Computed properties of Li2YAlSeS3 (Pm)

This crystal was modelled from Li2YScSe4 (P2/m) by replacing 75% of the Se by S in an ordered pattern, then replacing Sc by Al.

Method
Structure relaxed by r2SCAN in our DFT code. Also run on that structure: G0W0@r2SCAN (VASP).

Computing times, on virtual CPUs of a shared AMD EPYC server
Method | k-points | One run
r2SCAN (our DFT code) | 4×7×4 | 48 s on 1 CPU
rSCAN (GPAW) | 4×7×4 | not given
HSE06 (our DFT code) | 2×4×2 | 36 s on 1 CPU
M06-HF (VASP) | 2×4×2 | not given
G0W0@r2SCAN (VASP) | 2×4×2 | not given
evGW0@r2SCAN (VASP) | 2×4×2 | not given
G0W0+BSE (VASP) | 4×7×4 | not given
One run is the wall time to compute the 8-atom cell from scratch, at fixed geometry with those k-points, plus any analysis of its bands, orbitals and charges, which differs between methods. The time of a method with +BSE in its name includes its semilocal bands and screening, but not the run whose gap it borrows.

The G0W0@r2SCAN gap is rough, as its basis and k-mesh aren't fully converged. The formation energy's elemental references include the S8 molecule.

Structure
{"space_group": "Pm (No. 6)", "abc_angstrom": [6.57, 3.748, 6.587], "angles": [90, 110.6, 90], "sites": [["Li", "1a", 0.9557, 0, 0.0088], ["Li", "1b", 0.5088, 0.5, 0.995], ["Al", "1a", 0.503, 0, 0.4999], ["S", "1a", 0.7349, 0, 0.2678], ["S", "1a", 0.2905, 0, 0.7372], ["Se", "1b", 0.2712, 0.5, 0.2506], ["S", "1b", 0.7275, 0.5, 0.729], ["Y", "1b", 0.0086, 0.5, 0.5117]]}

Properties
Method | Band gap (eV) | Formation energy (eV/atom) | Volume per atom (Å³) | Mean static permittivity
r2SCAN | 1.80 | −1.668 | 18.98 | 22.4
G0W0@r2SCAN | 2.71 | n/a | n/a | n/a

In r2SCAN the gap is indirect; the valence edge is mainly S p and Se p; the conduction edge is mainly Al s and Y d. The self-consistent evGW0@r2SCAN in the program VASP gives a band gap of 2.74 eV. M06-HF typically makes a semiconductor's gap 4.5 eV too wide. The hybrid M06-HF in the program VASP disagrees on the band gap, giving 6.81 eV. SCAN+rVV10 in the program VASP has no result, as its relaxation didn't settle in 14 steps. Excitons were added by the Bethe-Salpeter equation (G0W0+BSE, in VASP), on r2SCAN bands moved rigidly to the gap of G0W0@r2SCAN. The equation's k-mesh and limited bands can put its refractive index 5% off, or 10% near the absorption edge. Too narrow a borrowed gap puts the excitons too low by as much, and an index too high. In G0W0+BSE, the mean refractive index at 589 nm is 2.64.

Stability
At 0 K, r2SCAN finds no imaginary vibration at the zone centre.